Relaxed structures: AuAgIn

In AuAgIn, every In atom was replaced by Al or Sn. Each began in the structure of AuAgIn, and the atoms and the lattice relaxed within its symmetry.

AuAgIn (R3m), relaxed in r2SCAN (VASP):
{"group": "R3m", "cell": {"a": 3.155, "c": 20.344}, "sites": [["Ag", "3a", 0, 0, 0.0017], ["Au", "3a", 0, 0, 0.7772], ["In", "3a", 0, 0, 0.2211]]}

AuAgAl (R3m), relaxed in r2SCAN (VASP):
{"group": "R3m", "cell": {"a": 2.987, "c": 19.538}, "sites": [["Ag", "3a", 0, 0, 0.0048], ["Al", "3a", 0, 0, 0.7796], ["Au", "3a", 0, 0, 0.2156]]}

AuAgSn (R3m), unstable to distortion according to a learned potential, relaxed in PBEsol (VASP):
{"group": "R3m", "cell": {"a": 3.201, "c": 20.026}, "sites": [["Ag", "3a", 0, 0, 0.0036], ["Au", "3a", 0, 0, 0.7761], ["Sn", "3a", 0, 0, 0.2203]]}

AuAgAl (R3m), held on the lattice of AuAgIn, relaxed in r2SCAN (VASP):
{"group": "R3m", "cell": {"a": 3.154, "c": 20.351}, "sites": [["Ag", "3a", 0, 0, 0.9941], ["Al", "3a", 0, 0, 0.2179], ["Au", "3a", 0, 0, 0.788]]}

AuAgAl (R3m), held on the lattice of AuAgIn, relaxed in PBEsol (VASP):
{"group": "R3m", "cell": {"a": 3.087, "c": 20.414}, "sites": [["Ag", "3a", 0, 0, 0.0049], ["Al", "3a", 0, 0, 0.781], ["Au", "3a", 0, 0, 0.2141]]}
